Relaxed structures: Ba2HfZrO6

In Ba2HfZrO6, a fraction x of the Hf atoms was replaced by Ti. Every composition used one cell of 20 atoms with 2 of these sites, and the atoms and the lattice relaxed.

Ba4HfTiZr2O12 (I4/mmm), relaxed in PBEsol (VASP):
{"group": "I4/mmm", "cell": {"a": 5.832, "c": 16.466}, "sites": [["Ba", "8g", 0, 0.5, 0.1221], ["Hf", "2b", 0, 0, 0.5], ["O", "4e", 0, 0, 0.1192], ["O", "4e", 0, 0, 0.3757], ["O", "8f", 0.25, 0.25, 0.25], ["O", "8h", 0.2445, 0.2445, 0], ["Ti", "2a", 0, 0, 0], ["Zr", "4e", 0, 0, 0.2481]]}
